Relaxed structures: MgTe

A uniaxial stress strained MgTe along [11-20]. Positive strain is tensile. The atoms and the rest of the lattice relaxed, so that the only stress is the imposed one.

MgTe (P63mc), +1% uniaxial strain along [11-20], relaxed in PBEsol (VASP):
{"group": "Cmc2_1", "cell": {"a": 4.605, "b": 7.859, "c": 14.807}, "sites": [["Mg", "4a", 0, 0.0013, 0.5008], ["Mg", "4a", 0, 0.3347, 0.7503], ["Te", "4a", 0, 0.0006, 0.3122], ["Te", "4a", 0, 0.3367, 0.5618]]}

MgTe (P63mc), +2% uniaxial strain along [11-20], relaxed in PBEsol (VASP):
{"group": "Cmc2_1", "cell": {"a": 4.65, "b": 7.821, "c": 14.771}, "sites": [["Mg", "4a", 0, 0.0039, 0.501], ["Mg", "4a", 0, 0.3362, 0.7505], ["Te", "4a", 0, 0.0013, 0.312], ["Te", "4a", 0, 0.3415, 0.5615]]}

MgTe (P63mc), +3% uniaxial strain along [11-20], relaxed in PBEsol (VASP):
{"group": "Cmc2_1", "cell": {"a": 4.696, "b": 7.782, "c": 14.732}, "sites": [["Mg", "4a", 0, 0.0059, 0.5013], ["Mg", "4a", 0, 0.3378, 0.7507], ["Te", "4a", 0, 0.0018, 0.3117], ["Te", "4a", 0, 0.3457, 0.5612]]}

MgTe (P63mc), +3% uniaxial strain along [11-20], other dimensions held, relaxed in PBEsol (VASP):
{"group": "Cmc2_1", "cell": {"a": 4.696, "b": 7.896, "c": 14.846}, "sites": [["Mg", "4a", 0, 0.0035, 0.5012], ["Mg", "4a", 0, 0.3363, 0.7507], ["Te", "4a", 0, 0.0011, 0.3118], ["Te", "4a", 0, 0.3409, 0.5613]]}
